Mg4ZnSSeTe3 (Cm)

Mg4ZnSSeTe3 was built from Zn5SSeTe3 (Cm; itself made from ZnTe by substitution) by replacing 80% of the Zn by Mg in an ordered pattern.

Structure relaxed by r2SCAN in our DFT code. Also run on that structure: G0W0@PBEsol (VASP). Relaxed separately: PBEsol (our DFT code).

Computing times, on virtual CPUs of a shared Intel Xeon server
Method | k-points | One run
r2SCAN (our DFT code) | 6×6×6 | 2.8 min on 2 CPUs
PBEsol (our DFT code) | 6×6×6 | 3 min on 1 CPU
SCAN+rVV10 (VASP) | 6×6×6 | not given
M08-SO (VASP) | 3×3×3 | not given
HSE06 (VASP) | 3×3×3 | not given
G0W0@PBEsol (VASP) | 3×3×3 | not given
evGW@r2SCAN (VASP) | 2×2×2 | not given
One run is the wall time to compute the 10-atom cell from scratch, at fixed geometry with those k-points, plus any analysis of its bands, orbitals and charges, which differs between methods.

The G0W0@PBEsol gap is rough, as its basis and k-mesh aren't fully converged. Spin-orbit coupling is left out of the properties listed below, though the crystal holds Te. The formation energy's elemental references include the S8 molecule.

Property | Method and value
Band gap (eV) | r2SCAN gives 2.03, G0W0@PBEsol gives 2.67, PBEsol gives 1.41
Formation energy (eV/atom) | r2SCAN gives −1.089, PBEsol gives −0.869
Volume per atom (Å³) | r2SCAN gives 28.79, PBEsol gives 28.39
Mean static permittivity | r2SCAN gives 8.1, PBEsol gives 8.7

In r2SCAN the gap is indirect; the valence edge is mainly Te p. evGW@r2SCAN tends to overestimate gaps. The self-consistent evGW@r2SCAN in the program VASP gives a band gap of 3.43 eV. M08-SO typically makes a semiconductor's gap 1.7 eV too wide. The hybrid M08-SO in the program VASP disagrees on the band gap, giving 3.85 eV.

At 0 K, r2SCAN finds no imaginary vibration at the zone centre. Its r2SCAN energy of mixing from Zn5SSeTe3 and Mg5SSeTe3 in the Cm structure is +36 meV/atom.

The crystal is monoclinic (Cm). Its primitive cell in extended XYZ format, in Å:
10
Lattice="0 -4.3241 0 -7.2349 2.1621 0.0357 -1.9271 2.1621 -9.1944" pbc="T T T"
S -2.601 0 -0.244
Mg -1.385 0 -2.392
Mg -7.814 0 -6.364
Mg -4.985 0 -0.867
Mg -4.626 2.162 -4.864
Zn -4.026 0 -8.341
Se -5.236 0 -6.183
Te -1.987 -2.162 -4.015
Te -8.645 2.162 -7.864
Te -5.832 -2.162 -2.353